Relaxed structures: Ag6ZnGa

Hydrostatic pressure was applied to Ag6ZnGa. The atoms and the lattice relaxed at each pressure.

Ag6ZnGa (P-6m2), at 3 GPa, relaxed in r2SCAN (VASP):
{"group": "P-6m2", "cell": {"a": 5.684, "c": 4.643}, "sites": [["Ag", "3j", 0.0029, 0.5015, 0], ["Ag", "3k", 0.3295, 0.1648, 0.5], ["Ga", "1d", "1/3", "2/3", 0.5], ["Zn", "1a", 0, 0, 0]]}

Ag6ZnGa (P-6m2), at 3 GPa, relaxed in PBEsol (GPAW):
{"group": "P-6m2", "cell": {"a": 5.624, "c": 4.592}, "sites": [["Ag", "3j", 0.0028, 0.5014, 0], ["Ag", "3k", 0.3296, 0.1648, 0.5], ["Ga", "1d", "1/3", "2/3", 0.5], ["Zn", "1a", 0, 0, 0]]}

Ag6ZnGa (P-6m2), at 6 GPa, relaxed in r2SCAN (VASP):
{"group": "P-6m2", "cell": {"a": 5.64, "c": 4.606}, "sites": [["Ag", "3j", 0.003, 0.5015, 0], ["Ag", "3k", 0.3295, 0.1647, 0.5], ["Ga", "1d", "1/3", "2/3", 0.5], ["Zn", "1a", 0, 0, 0]]}

Ag6ZnGa (P-6m2), at 6 GPa, relaxed in PBEsol (GPAW):
{"group": "P-6m2", "cell": {"a": 5.585, "c": 4.559}, "sites": [["Ag", "3j", 0.0029, 0.5014, 0], ["Ag", "3k", 0.3296, 0.1648, 0.5], ["Ga", "1d", "1/3", "2/3", 0.5], ["Zn", "1a", 0, 0, 0]]}

Ag6ZnGa (P-6m2), at 9 GPa, relaxed in r2SCAN (VASP):
{"group": "P-6m2", "cell": {"a": 5.6, "c": 4.573}, "sites": [["Ag", "3j", 0.0031, 0.5015, 0], ["Ag", "3k", 0.3294, 0.1647, 0.5], ["Ga", "1d", "1/3", "2/3", 0.5], ["Zn", "1a", 0, 0, 0]]}

Ag6ZnGa (P-6m2), at 9 GPa, relaxed in PBEsol (GPAW):
{"group": "P-6m2", "cell": {"a": 5.55, "c": 4.528}, "sites": [["Ag", "3j", 0.0029, 0.5015, 0], ["Ag", "3k", 0.3295, 0.1648, 0.5], ["Ga", "1d", "1/3", "2/3", 0.5], ["Zn", "1a", 0, 0, 0]]}
